Relaxed structures: AgInS2

Hydrostatic pressure was applied to AgInS2. The atoms and the lattice relaxed at each pressure.

AgInS2 (R-3m), unstable to distortion according to a learned potential, relaxed in HSE06 (our DFT code):
{"group": "R-3m", "cell": {"a": 3.78, "c": 19.451}, "sites": [["Ag", "3a", 0, 0, 0], ["In", "3b", 0, 0, 0.5], ["S", "6c", 0, 0, 0.2427]]}

AgInS2 (R-3m), unstable to distortion according to a learned potential, relaxed in vdW-DF2 (VASP):
{"group": "R-3m", "cell": {"a": 3.948, "c": 20.055}, "sites": [["Ag", "3a", 0, 0, 0], ["In", "3b", 0, 0, 0.5], ["S", "6c", 0, 0, 0.2435]]}

AgInS2 (R-3m), unstable to distortion according to a learned potential, relaxed in SCAN (VASP):
{"group": "R-3m", "cell": {"a": 3.78, "c": 19.195}, "sites": [["Ag", "3a", 0, 0, 0], ["In", "3b", 0, 0, 0.5], ["S", "6c", 0, 0, 0.2446]]}

AgInS2 (R-3m), at 4 GPa, relaxed in HSE06 (our DFT code):
{"group": "R-3m", "cell": {"a": 3.728, "c": 19.039}, "sites": [["Ag", "3a", 0, 0, 0], ["In", "3b", 0, 0, 0.5], ["S", "6c", 0, 0, 0.2441]]}

AgInS2 (R-3m), at 4 GPa, relaxed in PBEsol (our DFT code):
{"group": "R-3m", "cell": {"a": 3.713, "c": 18.443}, "sites": [["Ag", "3a", 0, 0, 0], ["In", "3b", 0, 0, 0.5], ["S", "6c", 0, 0, 0.2481]]}

AgInS2 (R-3m), at 4 GPa, relaxed in r2SCAN (our DFT code):
{"group": "R-3m", "cell": {"a": 3.737, "c": 18.894}, "sites": [["Ag", "3a", 0, 0, 0], ["In", "3b", 0, 0, 0.5], ["S", "6c", 0, 0, 0.2454]]}

AgInS2 (R-3m), at 4 GPa, relaxed in vdW-DF2 (VASP):
{"group": "R-3m", "cell": {"a": 3.874, "c": 19.545}, "sites": [["Ag", "3a", 0, 0, 0], ["In", "3b", 0, 0, 0.5], ["S", "6c", 0, 0, 0.2449]]}

AgInS2 (R-3m), at 8 GPa, relaxed in HSE06 (our DFT code):
{"group": "R-3m", "cell": {"a": 3.685, "c": 18.724}, "sites": [["Ag", "3a", 0, 0, 0], ["In", "3b", 0, 0, 0.5], ["S", "6c", 0, 0, 0.2451]]}

AgInS2 (R-3m), at 8 GPa, relaxed in PBEsol (our DFT code):
{"group": "R-3m", "cell": {"a": 3.673, "c": 18.185}, "sites": [["Ag", "3a", 0, 0, 0], ["In", "3b", 0, 0, 0.5], ["S", "6c", 0, 0, 0.2487]]}

AgInS2 (R-3m), at 8 GPa, relaxed in r2SCAN (our DFT code):
{"group": "R-3m", "cell": {"a": 3.695, "c": 18.596}, "sites": [["Ag", "3a", 0, 0, 0], ["In", "3b", 0, 0, 0.5], ["S", "6c", 0, 0, 0.2463]]}

AgInS2 (R-3m), at 8 GPa, relaxed in vdW-DF2 (VASP):
{"group": "R-3m", "cell": {"a": 3.817, "c": 19.169}, "sites": [["Ag", "3a", 0, 0, 0], ["In", "3b", 0, 0, 0.5], ["S", "6c", 0, 0, 0.2459]]}

AgInS2 (R-3m), at 16 GPa, relaxed in HSE06 (our DFT code):
{"group": "R-3m", "cell": {"a": 3.618, "c": 18.248}, "sites": [["Ag", "3a", 0, 0, 0], ["In", "3b", 0, 0, 0.5], ["S", "6c", 0, 0, 0.2465]]}

AgInS2 (R-3m), at 16 GPa, relaxed in PBEsol (our DFT code):
{"group": "R-3m", "cell": {"a": 3.61, "c": 17.776}, "sites": [["Ag", "3a", 0, 0, 0], ["In", "3b", 0, 0, 0.5], ["S", "6c", 0, 0, 0.2496]]}

AgInS2 (R-3m), at 16 GPa, relaxed in r2SCAN (our DFT code):
{"group": "R-3m", "cell": {"a": 3.63, "c": 18.138}, "sites": [["Ag", "3a", 0, 0, 0], ["In", "3b", 0, 0, 0.5], ["S", "6c", 0, 0, 0.2475]]}

AgInS2 (R-3m), at 16 GPa, relaxed in vdW-DF2 (VASP):
{"group": "R-3m", "cell": {"a": 3.73, "c": 18.625}, "sites": [["Ag", "3a", 0, 0, 0], ["In", "3b", 0, 0, 0.5], ["S", "6c", 0, 0, 0.2471]]}

AgInS2 (R-3m), at 16 GPa, relaxed in SCAN (VASP):
{"group": "R-3m", "cell": {"a": 3.625, "c": 18.081}, "sites": [["Ag", "3a", 0, 0, 0], ["In", "3b", 0, 0, 0.5], ["S", "6c", 0, 0, 0.2476]]}
